Relaxed structures: Ga3AlS6

One point defect at a time was put into Ga3AlS6: S vacancy (site 3 of 6); Ga vacancy (site 3 of 3). The perfect cell has 30 atoms. Its lattice was held, and the atoms relaxed.

A neutral S vacancy (site 3 of 6) in Ga3AlS6 (Cm), 30-atom cell, relaxed in PBE (GPAW):
29
Lattice="1.6765 -3.6716 -6.8919 7.7953 1.8358 0.0883 -1.6765 -7.3432 6.8919" pbc="T T T"
S 4.186 -3.667 -6.085
Ga 7.728 -1.853 -5.478
S 8.959 -3.671 -4.751
S 5.984 -5.44 -3.787
S 5.978 -1.896 -3.786
Al 5.785 -7.322 -2.174
Al 6.181 -3.686 -2.075
Ga 2.21 -3.581 -2.073
Al 5.888 -0.012 -2.12
Ga 1.637 -7.317 -1.443
S 8.07 -7.334 -1.368
S 0.496 -5.366 -1.4
S 8.121 -0.124 -1.353
S 5.247 -5.455 -0.74
S 5.225 -1.892 -0.736
S 2.676 -3.747 0.613
S 2.666 -7.314 0.674
Ga 6.068 -5.491 1.431
Ga 6.06 -1.846 1.425
Ga 1.93 -2.033 1.886
Ga 1.928 -9.034 2.054
S 7.263 -7.356 2.131
Ga 1.992 -5.456 2.082
S 7.281 -3.668 2.133
S 4.349 -5.525 3.099
S 1.718 -7.381 3.927
S 1.735 -3.623 3.879
Ga -0.11 -7.41 5.485
S 3.506 -5.511 6.174

A neutral Ga vacancy (site 3 of 3) in Ga3AlS6 (Cm), 30-atom cell, spin-polarized, relaxed in PBE (GPAW):
29
Lattice="1.6765 -3.6716 -6.8919 7.7953 1.8358 0.0883 -1.6765 -7.3432 6.8919" pbc="T T T"
S 4.257 -3.744 -6.117
S 8.86 -3.395 -5.176
Ga 3.819 -1.85 -4.608
S 6.055 -5.546 -3.762
S 6.03 -1.842 -3.748
S 3.472 -3.775 -2.953
S 8.38 0.067 -2.362
Al 5.803 -3.675 -2.162
Al 5.653 -0.054 -2.194
S 8.222 -3.708 -1.888
Ga 1.711 -3.728 -1.476
Ga 1.69 -7.382 -1.381
S 8.055 -7.349 -1.171
S 5.334 -5.558 -0.663
S 5.401 -1.864 -0.661
S 2.621 -7.357 0.737
S 2.524 -3.59 0.662
Ga 6.103 -5.504 1.5
Ga 6.116 -1.738 1.536
S -0.463 -5.482 2.017
Ga 1.965 -5.476 2.072
Ga 1.64 -1.87 2.147
S -0.531 -9.234 2.388
S 4.325 -5.477 2.996
S 1.744 -7.231 3.939
S 1.753 -3.689 3.916
Al 4.142 -3.758 4.735
Ga 0.078 -7.239 5.53
S 3.846 -5.623 6.179
